Relaxed structures: Ni3Cu3Sn2

The amount of Cd in Ni3Cu3Sn2 was varied, by putting it in place of one Sn atom (site 2 of 2) in cells of 32 and 16 atoms. In each cell the atoms and the lattice relaxed.

Ni3Cu3Sn2 (Pm), relaxed in r2SCAN:
{"group": "Pm", "cell": {"a": 4.6, "b": 4.284, "c": 5.349, "beta": 90.69}, "sites": [["Cu", "1a", 0.837, 0, 0.7461], ["Cu", "1b", 0.1629, 0.5, 0.7466], ["Cu", "1b", 0.6952, 0.5, 0.9898], ["Ni", "1a", 0.3208, 0, 0.5128], ["Ni", "1a", 0.8339, 0, 0.2513], ["Ni", "1b", 0.1615, 0.5, 0.2522], ["Sn", "1a", 0.3272, 0, 0.0184], ["Sn", "1b", 0.6614, 0.5, 0.4828]]}

Ni3Cu3Sn2 (Pm), relaxed in PBEsol:
{"group": "Pm", "cell": {"a": 4.594, "b": 4.261, "c": 5.321, "beta": 90.67}, "sites": [["Cu", "1a", 0.838, 0, 0.7462], ["Cu", "1b", 0.162, 0.5, 0.747], ["Cu", "1b", 0.6952, 0.5, 0.9902], ["Ni", "1a", 0.3201, 0, 0.5122], ["Ni", "1a", 0.835, 0, 0.2507], ["Ni", "1b", 0.1606, 0.5, 0.2525], ["Sn", "1a", 0.329, 0, 0.0176], ["Sn", "1b", 0.6602, 0.5, 0.4836]]}

Cd substituting for Sn (site 2 of 2) in Ni3Cu3Sn2 (Pm), 12.5% Cd, relaxed in r2SCAN:
32
Lattice="4.5722 4.2767 5.3169 -4.5722 4.2767 -5.3169 -4.632 4.2767 5.3694" pbc="T T T"
Ni -3.136 4.277 -2.587
Cu -3.841 6.42 -1.327
Cu -1.381 2.127 -0.045
Cu -6 6.426 -0.021
Cu -1.381 6.427 -0.045
Sn -3.09 4.277 0.097
Cd -7.67 8.553 0.113
Sn -3.085 8.553 0.114
Ni -0.77 4.277 1.332
Ni 0.71 2.146 1.382
Ni -3.869 6.417 1.365
Ni 0.71 6.407 1.382
Ni -5.334 8.553 1.4
Ni -0.767 8.553 1.359
Sn -1.591 2.151 2.603
Sn -6.186 6.422 2.602
Sn -1.591 6.402 2.603
Ni -3.156 4.277 2.702
Ni 1.456 4.277 2.733
Ni -3.136 8.553 2.765
Cu -0.773 4.277 3.995
Cu -3.881 6.409 4.009
Cu 0.731 6.41 3.99
Cu -5.372 8.553 4.016
Cu -0.777 8.553 3.992
Cu -3.881 10.698 4.009
Cu -1.428 6.404 5.296
Sn -3.125 8.553 5.461
Ni 0.704 6.413 6.682
Ni -0.801 8.553 6.681
Sn -1.614 6.408 7.919
Cu -0.788 8.553 9.334

Cd substituting for Sn (site 2 of 2) in Ni3Cu3Sn2 (Pm), 12.5% Cd, relaxed in PBEsol:
32
Lattice="4.5615 4.2565 5.2926 -4.5615 4.2565 -5.2926 -4.6184 4.2565 5.3426" pbc="T T T"
Ni -3.13 4.256 -2.58
Cu -3.835 6.389 -1.319
Cu -1.379 2.119 -0.044
Cu -5.988 6.396 -0.02
Cu -1.379 6.394 -0.044
Sn -3.075 4.256 0.093
Cd -7.645 8.513 0.107
Sn -3.072 8.513 0.109
Ni -0.763 4.256 1.325
Ni -0.759 8.513 1.347
Ni 0.71 2.133 1.373
Ni -3.861 6.386 1.359
Ni 0.71 6.379 1.373
Ni -5.322 8.513 1.387
Sn -1.588 2.14 2.592
Sn -6.172 6.39 2.594
Sn -1.588 6.373 2.592
Ni -3.149 4.256 2.689
Ni 1.447 4.256 2.719
Ni -3.132 8.513 2.746
Cu -0.771 4.256 3.978
Cu -3.869 6.378 3.992
Cu 0.727 6.381 3.973
Cu -5.353 8.513 3.996
Cu -0.772 8.513 3.975
Cu -3.869 10.648 3.992
Cu -1.426 6.373 5.272
Sn -3.109 8.513 5.43
Ni -0.794 8.513 6.646
Ni 0.7 6.383 6.651
Sn -1.61 6.379 7.886
Cu -0.78 8.513 9.292

Cd substituting for Sn (site 2 of 2) in Ni3Cu3Sn2 (Pm), 25% Cd, relaxed in r2SCAN:
16
Lattice="-4.6168 -4.2622 0.0349 4.6168 -4.2622 -0.0349 -0.04 4.2622 5.332" pbc="T T T"
Cd -3.057 -4.262 0.096
Sn 1.517 -4.262 0.073
Ni -0.758 0 1.336
Ni 0.701 -6.384 1.37
Ni -0.738 -4.262 1.376
Ni 0.701 -2.14 1.37
Sn 3.001 -2.121 2.549
Sn -1.616 -2.141 2.584
Ni 1.465 -4.262 2.685
Ni 1.427 0 2.719
Cu -0.752 -4.262 4.004
Cu 0.715 -2.138 3.977
Cu -0.791 0 3.975
Cu 0.715 2.138 3.977
Cu -1.425 -2.133 5.283
Cu -1.425 2.133 5.283

Cd substituting for Sn (site 2 of 2) in Ni3Cu3Sn2 (Pm), 25% Cd, relaxed in PBEsol:
16
Lattice="-4.6009 -4.2439 0.0322 4.6009 -4.2439 -0.0322 -0.0369 4.2439 5.3055" pbc="T T T"
Cd -3.042 -4.244 0.09
Sn 1.518 -4.244 0.07
Ni -0.751 0 1.324
Ni 0.701 -6.36 1.36
Ni -0.735 -4.244 1.366
Ni 0.701 -2.128 1.36
Sn 2.992 -2.112 2.542
Sn -1.609 -2.132 2.574
Ni 1.458 -4.244 2.671
Ni 1.42 0 2.703
Cu -0.745 -4.244 3.987
Cu 0.715 -2.13 3.961
Cu -0.785 0 3.957
Cu 0.715 2.13 3.961
Cu -1.423 -2.121 5.259
Cu -1.423 2.121 5.259
